Relaxed structures: In4AlP2Sb3

In In4AlP2Sb3, a fraction x of the Al atoms was replaced by Ga. Every composition used one cell of 20 atoms with 2 of these sites, and the atoms and the lattice relaxed.

In8AlGaP4Sb6 (C2), relaxed in PBEsol (VASP) (doubtful: it relaxed to a cell whose proportions differ from the given one's by over 8%):
{"group": "C2", "cell": {"a": 6.188, "b": 30.871, "c": 6.187, "beta": 90.42}, "sites": [["Al", "2a", 0, 0.8135, 0], ["Ga", "2b", 0, 0.3115, 0.5], ["In", "2a", 0, 0.2081, 0], ["In", "2a", 0, 0.3959, 0], ["In", "2a", 0, 0.5968, 0], ["In", "2a", 0, 0.9859, 0], ["In", "2b", 0, 0.0969, 0.5], ["In", "2b", 0, 0.4857, 0.5], ["In", "2b", 0, 0.7081, 0.5], ["In", "2b", 0, 0.8959, 0.5], ["P", "4c", 0.2492, 0.3509, 0.7492], ["P", "4c", 0.2497, 0.9411, 0.7502], ["Sb", "4c", 0.2492, 0.7641, 0.7508], ["Sb", "4c", 0.2499, 0.5418, 0.7498], ["Sb", "4c", 0.2499, 0.6529, 0.2499]]}

In4GaP2Sb3 (C2), relaxed in r2SCAN (VASP):
{"group": "C2", "cell": {"a": 6.21, "b": 31.038, "c": 4.382, "beta": 134.88}, "sites": [["Ga", "2a", 0, 0.188, 0], ["In", "2a", 0, 0.0139, 0], ["In", "2a", 0, 0.403, 0], ["In", "2a", 0, 0.604, 0], ["In", "2a", 0, 0.7919, 0], ["P", "2b", 0, 0.1489, 0.5], ["P", "2b", 0, 0.5589, 0.5], ["Sb", "2b", 0, 0.3472, 0.5], ["Sb", "2b", 0, 0.7361, 0.5], ["Sb", "2b", 0, 0.9582, 0.5]]}

In4GaP2Sb3 (started in C2), relaxed in PBEsol (VASP) (doubtful: it relaxed to a cell whose proportions differ from the given one's by over 8%):
{"group": "Imm2", "cell": {"a": 4.359, "b": 4.386, "c": 30.883}, "sites": [["Ga", "2b", 0, 0.5, 0.1878], ["In", "2b", 0, 0.5, 0.0142], ["In", "2b", 0, 0.5, 0.4031], ["In", "2b", 0, 0.5, 0.604], ["In", "2b", 0, 0.5, 0.7919], ["P", "2a", 0, 0, 0.0589], ["P", "2a", 0, 0, 0.6488], ["Sb", "2a", 0, 0, 0.2359], ["Sb", "2a", 0, 0, 0.4582], ["Sb", "2a", 0, 0, 0.8472]]}
